Relaxed structures: YInGaN3

Hydrostatic pressure was applied to YInGaN3. The atoms and the lattice relaxed at each pressure.

YInGaN3 (C2/m), at 3 GPa, relaxed in PBEsol (VASP):
{"group": "C2/m", "cell": {"a": 14.095, "b": 3.295, "c": 6.45, "beta": 104.16}, "sites": [["Ga", "4i", 0.0024, 0.5, 0.7488], ["In", "4i", 0.1604, 0, 0.5833], ["N", "2a", 0, 0, 0], ["N", "2c", 0, 0, 0.5], ["N", "4i", 0.1573, 0.5, 0.3411], ["N", "4i", 0.1582, 0.5, 0.8305], ["Y", "4i", 0.1623, 0, 0.092]]}

YInGaN3 (C2/m), at 6 GPa, relaxed in PBEsol (VASP):
{"group": "C2/m", "cell": {"a": 14.022, "b": 3.279, "c": 6.416, "beta": 104.19}, "sites": [["Ga", "4i", 0.0023, 0.5, 0.7489], ["In", "4i", 0.1607, 0, 0.5839], ["N", "2a", 0, 0, 0], ["N", "2c", 0, 0, 0.5], ["N", "4i", 0.1575, 0.5, 0.3415], ["N", "4i", 0.1582, 0.5, 0.8307], ["Y", "4i", 0.1626, 0, 0.0922]]}

YInGaN3 (C2/m), at 12 GPa, relaxed in PBEsol (VASP):
{"group": "C2/m", "cell": {"a": 13.89, "b": 3.25, "c": 6.353, "beta": 104.23}, "sites": [["Ga", "4i", 0.002, 0.5, 0.749], ["In", "4i", 0.1613, 0, 0.5848], ["N", "2a", 0, 0, 0], ["N", "2c", 0, 0, 0.5], ["N", "4i", 0.1578, 0.5, 0.3422], ["N", "4i", 0.1583, 0.5, 0.8311], ["Y", "4i", 0.1631, 0, 0.0927]]}
